Relaxed structures: HfZr2N

In HfZr2N, every Hf atom was replaced by Ti or Mo. Each began in the structure of HfZr2N, and the atoms and the lattice relaxed within its symmetry.

HfZr2N (Immm), relaxed in optPBE-vdW (VASP):
{"group": "Immm", "cell": {"a": 3.351, "b": 4.417, "c": 9.865}, "sites": [["Hf", "2a", 0, 0, 0], ["N", "2d", 0, 0.5, 0], ["Zr", "4i", 0, 0, 0.3439]]}

HfZr2N (Immm), relaxed in HSE06 (our DFT code):
{"group": "Immm", "cell": {"a": 3.343, "b": 4.383, "c": 9.834}, "sites": [["Hf", "2a", 0, 0, 0], ["N", "2d", 0, 0.5, 0], ["Zr", "4i", 0, 0, 0.3459]]}

TiZr2N (Immm), relaxed in optPBE-vdW (VASP):
{"group": "Immm", "cell": {"a": 3.327, "b": 4.109, "c": 9.99}, "sites": [["N", "2d", 0, 0.5, 0], ["Ti", "2a", 0, 0, 0], ["Zr", "4i", 0, 0, 0.3464]]}

TiZr2N (Immm), relaxed in HSE06 (our DFT code):
{"group": "Immm", "cell": {"a": 3.319, "b": 4.059, "c": 9.918}, "sites": [["N", "2d", 0, 0.5, 0], ["Ti", "2a", 0, 0, 0], ["Zr", "4i", 0, 0, 0.3475]]}

MoZr2N (Immm), relaxed in optPBE-vdW (VASP):
{"group": "Immm", "cell": {"a": 3.346, "b": 4.017, "c": 10.056}, "sites": [["Mo", "2a", 0, 0, 0], ["N", "2d", 0, 0.5, 0], ["Zr", "4i", 0, 0, 0.3443]]}

MoZr2N (Immm), relaxed in HSE06 (our DFT code):
{"group": "Immm", "cell": {"a": 3.34, "b": 3.952, "c": 10.039}, "sites": [["Mo", "2a", 0, 0, 0], ["N", "2d", 0, 0.5, 0], ["Zr", "4i", 0, 0, 0.3467]]}

TiZr2N (Immm), held on the lattice of HfZr2N, relaxed in r2SCAN (our DFT code):
{"group": "Immm", "cell": {"a": 3.349, "b": 4.386, "c": 9.868}, "sites": [["N", "2d", 0, 0.5, 0], ["Ti", "2a", 0, 0, 0], ["Zr", "4i", 0, 0, 0.3474]]}

TiZr2N (Immm), held on the lattice of HfZr2N, relaxed in PBEsol (our DFT code):
{"group": "Immm", "cell": {"a": 3.303, "b": 4.378, "c": 9.743}, "sites": [["N", "2d", 0, 0.5, 0], ["Ti", "2a", 0, 0, 0], ["Zr", "4i", 0, 0, 0.3469]]}

TiZr2N (Immm), held on the lattice of HfZr2N, relaxed in optPBE-vdW (VASP):
{"group": "Immm", "cell": {"a": 3.351, "b": 4.417, "c": 9.865}, "sites": [["N", "2d", 0, 0.5, 0], ["Ti", "2a", 0, 0, 0], ["Zr", "4i", 0, 0, 0.3464]]}

TiZr2N (Immm), held on the lattice of HfZr2N, relaxed in HSE06 (our DFT code):
{"group": "Immm", "cell": {"a": 3.343, "b": 4.383, "c": 9.834}, "sites": [["N", "2d", 0, 0.5, 0], ["Ti", "2a", 0, 0, 0], ["Zr", "4i", 0, 0, 0.3481]]}
